Relaxed structures: BaSr2Ti3O9

Biaxial strain was applied to BaSr2Ti3O9 in the (001) plane. Positive strain is tensile. The atoms and the rest of the lattice relaxed, so that the only stress is the imposed one.

BaSr2Ti3O9 (Cmmm), -1% biaxial strain in the (001) plane, relaxed in PBEsol (GPAW):
{"group": "Cmmm", "cell": {"a": 5.503, "b": 16.485, "c": 3.951}, "sites": [["Ba", "2a", 0, 0, 0], ["O", "2b", 0, 0.5, 0], ["O", "4f", 0.25, 0.25, 0.5], ["O", "4i", 0, 0.1701, 0], ["O", "8q", 0.2463, 0.4149, 0.5], ["Sr", "4i", 0, 0.3331, 0], ["Ti", "2c", 0, 0.5, 0.5], ["Ti", "4j", 0, 0.1682, 0.5]]}

BaSr2Ti3O9 (Cmmm), +1% biaxial strain in the (001) plane, relaxed in PBEsol (GPAW):
{"group": "Cmmm", "cell": {"a": 5.614, "b": 16.818, "c": 3.902}, "sites": [["Ba", "2a", 0, 0, 0], ["O", "2b", 0, 0.5, 0], ["O", "4f", 0.25, 0.25, 0.5], ["O", "4i", 0, 0.1696, 0], ["O", "8q", 0.246, 0.4148, 0.5], ["Sr", "4i", 0, 0.3333, 0], ["Ti", "2c", 0, 0.5, 0.5], ["Ti", "4j", 0, 0.1683, 0.5]]}

BaSr2Ti3O9 (Cmmm), +2% biaxial strain in the (001) plane, relaxed in PBEsol (GPAW):
{"group": "Cmmm", "cell": {"a": 5.669, "b": 16.984, "c": 3.88}, "sites": [["Ba", "2a", 0, 0, 0], ["O", "2b", 0, 0.5, 0], ["O", "4f", 0.25, 0.25, 0.5], ["O", "4i", 0, 0.1694, 0], ["O", "8q", 0.2458, 0.4148, 0.5], ["Sr", "4i", 0, 0.3336, 0], ["Ti", "2c", 0, 0.5, 0.5], ["Ti", "4j", 0, 0.1684, 0.5]]}

BaSr2Ti3O9 (Cmmm), +2% biaxial strain in the (001) plane, other dimensions held, relaxed in PBEsol (GPAW):
{"group": "Cmmm", "cell": {"a": 5.669, "b": 16.984, "c": 3.926}, "sites": [["Ba", "2a", 0, 0, 0], ["O", "2b", 0, 0.5, 0], ["O", "4f", 0.25, 0.25, 0.5], ["O", "4i", 0, 0.1695, 0], ["O", "8q", 0.2461, 0.4149, 0.5], ["Sr", "4i", 0, 0.3335, 0], ["Ti", "2c", 0, 0.5, 0.5], ["Ti", "4j", 0, 0.1684, 0.5]]}
